Pb3SiGe2C6 (P31m)

This crystal was built from PbSiC2 (P3m1; itself made from SiC by substitution) by replacing 66.7% of the Si by Ge in an ordered pattern.

Method
Our DFT code relaxed the cell in PBE, with our DFT code's soft PAW datasets, plane waves to 420 eV, Gaussian smearing of 0.02 eV. That geometry also served for the hybrid HSE06@PBE (GPAW). A copy was also relaxed with the machine-learned potential PET-MAD-S 1.6+D3(BJ).

Computing times, on virtual CPUs of a shared Intel Xeon (Granite Rapids) server
Method | k-points | One run
PBE (our DFT code) | 4×5×5 | 71 s on 1 CPU
HSE06@PBE (GPAW) | 3×3×3 | not given
PET-MAD-S 1.6+D3(BJ) | n/a | under 1 s on 1 CPU
One run is the wall time to compute the 12-atom cell from scratch, at fixed geometry with those k-points, plus any analysis of its bands, orbitals and charges, which differs between methods.

Spin-orbit coupling is left out of the properties listed below, though the crystal holds Pb. The formation energy's elemental references include diamond-cubic C.

Structure
The crystal is trigonal (P31m). Its primitive cell in fractional coordinates:
a, b, c = 5.773, 6.011, 6.011 Å; α, β, γ = 120°, 90°, 90°
C 0.8461 0.3333 0
C 0.8461 0.6667 0.6667
C 0.8276 0 0.3333
C 0.4034 0 0.6515
C 0.4034 0.3181 0.3333
C 0.4034 0.6819 0.0152
Ge 0.5058 0.3333 0
Ge 0.5058 0.6667 0.6667
Si 0.5047 0 0.3333
Pb 0.0012 0 0.6624
Pb 0.0012 0.3291 0.3333
Pb 0.0012 0.6709 0.0043

Properties
Method | Band gap (eV) | Formation energy (eV/atom) | Volume per atom (Å³) | Bulk modulus (GPa)
PBE | 0.34 | 0.974 | 15.05 | 122
HSE06@PBE | 1.06 | n/a | n/a | n/a
PET-MAD-S 1.6+D3(BJ) | n/a | 0.978 | 14.70 | 125

In PBE the gap is direct in this ordered cell; the valence edge is mainly C p; the conduction edge is mainly C s and Pb s.

Stability
At 0 K, PBE finds no imaginary vibration at the zone centre. In PBE it is unstable against its elements.